Computed properties of Zn4SSeTe2 (Pmm2)

Zn4SSeTe2 was built from Cd4SSeTe2 (Pmm2; itself made from Cd2SeTe by substitution) by replacing Cd by Zn.

How was it computed?
VASP relaxed the cell in PBE, with PBE PAW potentials (S, Zn, Se, Te), a 450 eV cutoff, Gaussian smearing of 0.02 eV. That geometry also served for the hybrid HSE06@PBE (GPAW) and r2SCAN+rVV10 (VASP). A copy was also relaxed with the machine-learned potential MACE-MPA-0.

Computing times, on virtual CPUs of a shared server
Method | k-points | One run
PBE (VASP) | 6×3×4 | not given
r2SCAN+rVV10 (VASP) | 6×3×4 | not given
HSE06@PBE (GPAW) | 3×2×2 | 2.3 min on 2 CPUs
MACE-MPA-0 | n/a | under 1 s on 1 CPU
One run is the wall time to compute the 8-atom cell from scratch, at fixed geometry with those k-points, plus any analysis of its bands, orbitals and charges, which differs between methods.

Spin-orbit coupling is left out of the properties listed below, though the crystal holds Te. The formation energy's elemental references include the S8 molecule.

Where are the atoms?
data_Zn4SSeTe2
_symmetry_space_group_name_H-M 'Pmm2'
_symmetry_Int_Tables_number 25
_cell_length_a 4.172
_cell_length_b 8.352
_cell_length_c 5.865
_cell_angle_alpha 90
_cell_angle_beta 90
_cell_angle_gamma 90
loop_
_atom_site_label
_atom_site_fract_x
_atom_site_fract_y
_atom_site_fract_z
S1 0.5 0.5 0.0009
Se1 0.5 0 0.9985
Zn1 0 0 0.236
Zn2 0.5 0.2602 0.7742
Zn3 0 0.5 0.2164
Te1 0 0.2545 0.4999

What is known of its stability?
At 0 K, PBE finds no imaginary vibration at the zone centre.

What does the calculation predict?
Band gap (eV): PBE gives 0.87, HSE06@PBE gives 1.72, r2SCAN+rVV10 gives 1.31
Formation energy (eV/atom): PBE gives −0.566, MACE-MPA-0 gives −0.589
Volume per atom (Å³): PBE gives 25.55, MACE-MPA-0 gives 25.81
Bulk modulus (GPa): PBE gives 51, MACE-MPA-0 gives 51
Harmonic-mean electron mass (m_e): PBE gives 0.095
Harmonic-mean hole mass (m_e): PBE gives 0.21

In PBE the gap is direct. The force field Stillinger-Weber disagrees on the bulk modulus, giving 81 GPa.